Crystal record: AlSbSe (P21/m)

This crystal was modelled from AlBiSe (P21/m) by replacing Bi by Sb.

We optimised the atoms and lattice with plane-wave HSE06+D3 in VASP, keeping the symmetry. We then ran TM (VASP) and r2SCAN+rVV10 (VASP) on the result. For comparison we relaxed it with r2SCAN+D3(BJ) (VASP).

Computing times, on virtual CPUs of a shared Intel Xeon server
Method | k-points | One run
HSE06+D3 (VASP) | 3×4×2 | 6.2 min on 2 CPUs
r2SCAN+D3(BJ) (VASP) | 6×10×5 | 3.5 min on 1 CPU
TM (VASP) | 6×10×5 | 4.4 min on 1 CPU
r2SCAN+rVV10 (VASP) | 6×10×5 | 4.7 min on 1 CPU
One run is the wall time to compute the 6-atom cell from scratch, at fixed geometry with those k-points, plus any analysis of its bands, orbitals and charges, which differs between methods. Semilocal runs correct the energies, forces and stresses of HSE06+D3 (VASP) for a coarse k-mesh, and a single run's time leaves them out.

Spin-orbit coupling is left out of the properties listed below, though the crystal holds Sb. HSE06+D3 (VASP): In tests on layered crystals, this functional mostly had a layer's own lattice within 1%, but put the layers 2 to 3% too far apart. TM is Tao and Mo's meta-GGA, which comes from an expansion of the density matrix. TM typically makes a semiconductor's gap 1.0 eV too narrow. The HSE06+D3 k-mesh is coarse, which can put its gap about 0.05 eV off.

The crystal is monoclinic (P21/m). Its primitive cell in POSCAR format:
AlSbSe
1.0
6.4095 0 0.0467
0 3.897 0
-1.991 0 7.1906
Al Se Sb
2 2 2
Direct
0.1099 0.75 0.6679
0.8901 0.25 0.3321
0.7445 0.75 0.461
0.2555 0.25 0.539
0.1656 0.75 0.0308
0.8344 0.25 0.9692

Al has 1 Sb at 2.64 and 3 Se at 2.45 to 2.46 Å.

Property | Method and value
Band gap (eV) | HSE06+D3 gives 1.89, r2SCAN+D3(BJ) gives 1.41, TM gives 1.31, r2SCAN+rVV10 gives 1.46
Formation energy (eV/atom) | r2SCAN+D3(BJ) gives −0.538
Volume per atom (Å³) | HSE06+D3 gives 29.99, r2SCAN+D3(BJ) gives 29.28
Harmonic-mean electron mass (m_e) | r2SCAN+D3(BJ) gives 0.596, TM gives 0.614
Harmonic-mean hole mass (m_e) | r2SCAN+D3(BJ) gives 0.97, TM gives 0.87

In HSE06+D3 the gap is indirect. Local-orbital LDA in the program SIESTA disagrees on the harmonic-mean hole mass, giving 0.57 m_e.